Relaxed structures: Ni2CuSn

A uniaxial stress strained Ni2CuSn along [111]. Positive strain is tensile. The atoms and the rest of the lattice relaxed, so that the only stress is the imposed one.

Ni2CuSn (Fm-3m), -2.4% uniaxial strain along [111], relaxed in PBE (VASP):
{"group": "R-3m", "cell": {"a": 4.263, "c": 10.131}, "sites": [["Cu", "3a", 0, 0, 0], ["Ni", "6c", 0, 0, 0.2485], ["Sn", "3b", 0, 0, 0.5]]}

Ni2CuSn (Fm-3m), -1.2% uniaxial strain along [111], relaxed in PBE (VASP):
{"group": "R-3m", "cell": {"a": 4.251, "c": 10.256}, "sites": [["Cu", "3a", 0, 0, 0], ["Ni", "6c", 0, 0, 0.2492], ["Sn", "3b", 0, 0, 0.5]]}

Ni2CuSn (Fm-3m), +1.2% uniaxial strain along [111], relaxed in PBE (VASP):
{"group": "R-3m", "cell": {"a": 4.224, "c": 10.505}, "sites": [["Cu", "3a", 0, 0, 0], ["Ni", "6c", 0, 0, 0.2509], ["Sn", "3b", 0, 0, 0.5]]}

Ni2CuSn (Fm-3m), +2.4% uniaxial strain along [111], relaxed in PBE (VASP):
{"group": "R-3m", "cell": {"a": 4.211, "c": 10.629}, "sites": [["Cu", "3a", 0, 0, 0], ["Ni", "6c", 0, 0, 0.252], ["Sn", "3b", 0, 0, 0.5]]}

Ni2CuSn (Fm-3m), +2.4% uniaxial strain along [111], other dimensions held, relaxed in PBE (VASP):
{"group": "R-3m", "cell": {"a": 4.238, "c": 10.629}, "sites": [["Cu", "3a", 0, 0, 0], ["Ni", "6c", 0, 0, 0.2516], ["Sn", "3b", 0, 0, 0.5]]}
